Computed properties of Mg4Cd6SeS3Te6 (C2)

Mg4Cd6SeS3Te6 was built from Mg2Cd3Se2Te3 (I-4m2; itself made from CdTe by substitution) by replacing 75% of the Se by S in an ordered pattern.

Method
The geometry is from HSE06 (VASP, 450 eV cutoff) under symmetry constraints. Values from r2SCAN (VASP) and the machine-learned potential SevenNet-0 follow a separate relaxation.

Computing times, on virtual CPUs of a shared Intel Xeon server
Method | k-points | One run
HSE06 (VASP) | 2×2×2 | 7.5 min on 16 CPUs
r2SCAN (VASP) | 3×3×3 | 5 min on 4 CPUs
TASK (VASP) | 3×3×3 | 7.9 min on 2 CPUs
SevenNet-0 | n/a | under 1 s on 1 CPU
One run is the wall time to compute the 20-atom cell from scratch, at fixed geometry with those k-points, plus any analysis of its bands, orbitals and charges, which differs between methods. Semilocal runs correct the energies, forces and stresses of HSE06 (VASP) for a coarse k-mesh, and a single run's time leaves them out.

Spin-orbit coupling is left out of the properties listed below, though the crystal holds Te. The formation energy's elemental references include the S8 molecule. The HSE06 k-mesh is coarse, which can put its gap about 0.1 eV off.

Structure
Monoclinic, C2 (No. 5), with a = 6.287 Å, b = 31.194 Å, c = 6.287 Å, β = 90.0°
Mg 4c (0.248, 0.0530, 0.748), 4c (0.250, 0.9460, 0.248)
S 2b (0, 0.7945, 1/2), 2a (0, 0.2945, 0), 2a (0, 0.7072, 0)
Se 2b (0, 0.2066, 1/2)
Cd 4c (0.257, 0.1614, 0.242), 4c (0.249, 0.3377, 0.252), 4c (0.245, 0.7519, 0.245)
Te 2b (0, 0.9991, 1/2), 2a (0, 0.4999, 0), 2b (0, 0.3934, 1/2), 2a (0, 0.8927, 0), 2b (0, 0.6061, 1/2), 2a (0, 0.1060, 0)

Stability
At 0 K, SevenNet-0 finds no imaginary vibration in a supercell of 80 atoms.

Properties
Property | Method and value
Band gap (eV) | HSE06 gives 2.04, r2SCAN gives 1.68
Formation energy (eV/atom) | HSE06 gives −0.809, r2SCAN gives −0.829, SevenNet-0 gives −0.703
Volume per atom (Å³) | HSE06 gives 30.82, r2SCAN gives 30.79, SevenNet-0 gives 31.63
Bulk modulus (GPa) | SevenNet-0 gives 40

In HSE06 the gap is direct in this ordered cell; the valence edge is mainly Te p; the conduction edge is mainly Cd s and Te s. TASK in the program VASP disagrees on the band gap, giving 2.64 eV.